Monoclinic H2CdTiO4 from first principles

H2CdTiO4 was modelled from H2CdGeO4 (Pm; itself made from HGaO2 by substitution) by replacing Ge by Ti.

PBEsol: plane-wave DFT (VASP), gave the structure
MACE-MPA-0: machine-learned potential, relaxed for itself
r2SCAN: meta-GGA DFT (VASP), at the PBEsol geometry

Computing times, on virtual CPUs of a shared server
Method | k-points | One run
PBEsol (VASP) | 6×9×5 | 3.4 min on 1 CPU
r2SCAN (VASP) | 6×9×5 | 7.3 min on 2 CPUs
MACE-MPA-0 | n/a | under 1 s on 1 CPU
One run is the wall time to compute the 8-atom cell from scratch, at fixed geometry with those k-points, plus any analysis of its bands, orbitals and charges, which differs between methods.

{"space_group": "Pm (No. 6)", "abc_angstrom": [4.638, 3.084, 5.281], "angles": [90, 91.04, 90], "sites": [["H", "1b", 0.3036, 0.5, 0.968], ["H", "1a", 0.6879, 0, 0.4921], ["O", "1a", 0.5016, 0, 0.3884], ["O", "1b", 0.4587, 0.5, 0.8338], ["O", "1a", 0.0106, 0, 0.617], ["O", "1b", 0.0592, 0.5, 0.1788], ["Ti", "1b", 0.2171, 0.5, 0.4933], ["Cd", "1a", 0.7613, 0, 0.0019]]}

Ti has 6 O at 1.80 to 2.11 Å; Cd has 6 O at 2.26 to 2.39 Å.

Property | Method and value
Band gap (eV) | PBEsol gives 2.41, r2SCAN gives 2.82
Formation energy (eV/atom) | PBEsol gives −1.880, MACE-MPA-0 gives −1.934
Volume per atom (Å³) | PBEsol gives 9.44, MACE-MPA-0 gives 9.99
Bulk modulus (GPa) | MACE-MPA-0 gives 93
Harmonic-mean electron mass (m_e) | PBEsol gives 1.600
Harmonic-mean hole mass (m_e) | PBEsol gives 1.08

In PBEsol the gap is indirect; the valence edge is mainly O p; the conduction edge is mainly Ti d.

At 0 K, MACE-MPA-0 finds no imaginary vibration in a supercell of 64 atoms.